Relaxed structures: TaS2

The amount of Ru in TaS2 was varied, by putting it in place of one Ta atom in cells of 24 and 12 atoms. In each cell the atoms and the lattice relaxed.

Ru substituting for Ta in TaS2 (R-3m), 12.5% Ru, relaxed in r2SCAN+rVV10:
24
Lattice="-3.3488 5.8199 0.0085 -6.7124 -0.0085 -0.019 0.0456 3.9262 12.0253" pbc="T T T"
S -3.316 2.018 1.339
S -6.729 1.861 1.449
S -5.106 4.819 1.49
S -8.291 4.939 1.671
Ta -4.965 2.685 2.958
Ta -1.725 2.808 2.972
Ta -3.562 5.761 2.984
Ru -6.546 6.075 2.968
S -6.663 3.99 4.255
S -8.358 6.684 4.447
S -3.396 3.81 4.477
S -4.972 6.843 4.606
S -4.996 2.95 7.507
S -1.639 2.957 7.521
S -6.668 5.866 7.512
S -3.316 5.867 7.53
Ta -6.676 3.923 9.023
Ta -3.323 3.921 9.045
Ta -8.351 6.827 9.035
Ta -4.997 6.834 9.053
S -5.006 4.884 10.562
S -1.647 4.888 10.568
S -6.684 7.797 10.569
S -3.32 7.808 10.573

Ru substituting for Ta in TaS2 (R-3m), 12.5% Ru, relaxed in rVV10:
24
Lattice="-3.3888 5.8911 0.0074 -6.7931 -0.009 -0.0243 0.0558 3.9775 12.0238" pbc="T T T"
S -3.353 2.051 1.31
S -6.801 1.891 1.423
S -5.16 4.88 1.46
S -8.392 4.999 1.645
Ta -5.019 2.715 2.959
Ta -1.745 2.841 2.97
Ta -3.609 5.834 2.977
Ru -6.621 6.152 2.962
S -6.74 4.035 4.269
S -3.432 3.866 4.495
S -8.457 6.768 4.466
S -5.025 6.931 4.628
S -5.049 2.987 7.481
S -1.651 2.993 7.498
S -6.74 5.939 7.485
S -3.348 5.939 7.508
Ta -6.75 3.972 9.015
Ta -3.356 3.969 9.042
Ta -8.444 6.911 9.029
Ta -5.052 6.918 9.052
S -5.061 4.942 10.579
S -1.662 4.947 10.587
S -6.76 7.893 10.587
S -3.354 7.906 10.592

Ru substituting for Ta in TaS2 (R-3m), 25% Ru, spin-polarized, relaxed in r2SCAN+rVV10:
12
Lattice="-1.6799 2.9096 0 3.3598 0 0 0 -1.9398 -23.7618" pbc="T T T"
S 0 0 -22.338
Ta 1.68 0.97 -20.817
S 1.68 -0.97 -19.294
S 1.68 0.97 -16.238
Ta 1.68 -0.97 -14.711
S 0 0 -13.192
S 1.68 0.97 -10.344
Ru 0 1.94 -8.964
S 0 0 -7.574
S 0 1.94 -4.555
Ta 0 0 -3.034
S 1.68 0.97 -1.51

Ru substituting for Ta in TaS2 (R-3m), 25% Ru, spin-polarized, relaxed in rVV10:
12
Lattice="-1.7025 2.9488 0 3.405 0 0 0 -1.9659 -23.6844" pbc="T T T"
S 0 0 -22.291
Ta 1.703 0.983 -20.75
S 1.703 -0.983 -19.208
S 1.703 0.983 -16.193
Ta 1.703 -0.983 -14.646
S 0 0 -13.108
S 1.703 0.983 -10.332
Ru 0 1.966 -8.941
S 0 0 -7.534
S 0 1.966 -4.576
Ta 0 0 -3.036
S 1.703 0.983 -1.492
